Trigonal Ti3HfCN3 from first principles

The starting structure is that of Ti4CN3 (R-3m), with 1/4 of the Ti replaced by Hf in one ordered arrangement.

How was it computed?
Structure relaxed by PBE in the program VASP. Relaxed separately: the machine-learned potential PET-MAD-S 1.6.

Computing times, on virtual CPUs of a shared server
Method | k-points | One run
PBE (VASP) | 13×13×13 | 3 min on 4 CPUs
PET-MAD-S 1.6 | n/a | under 1 s on 1 CPU
One run is the wall time to compute the 8-atom cell from scratch, at fixed geometry with those k-points, plus any analysis of its bands, orbitals and charges, which differs between methods.

The density of states is a broadened average over interpolated bands, and can be 20% or more from the value at the Fermi level itself. The formation energy's elemental references include diamond-cubic C.

What does the calculation predict?
Property | Method and value
Formation energy (eV/atom) | PBE gives −1.533, PET-MAD-S 1.6 gives −1.757
Volume per atom (Å³) | PBE gives 10.31, PET-MAD-S 1.6 gives 10.28
Bulk modulus (GPa) | PET-MAD-S 1.6 gives 235
Density of states at E_F (states/eV per atom) | PBE gives 0.37

It has no band gap in PBE, and the states at the Fermi level are mainly Ti d.

What is known of its stability?
At 0 K, PET-MAD-S 1.6 finds no imaginary vibration in a supercell of 32 atoms.

Where are the atoms?
The crystal is trigonal (R3m). Its primitive cell in extended XYZ format, in Å:
8
Lattice="1.5419 2.6706 0 -1.5419 2.6706 0 0 -1.7804 10.0176" pbc="T T T"
C 0 1.78 5.041
N 0 0 7.516
N 0 3.561 9.935
N 0 3.561 2.547
Ti 0 1.78 8.698
Ti 0 0 3.849
Ti 0 3.561 6.255
Hf 0 1.78 1.238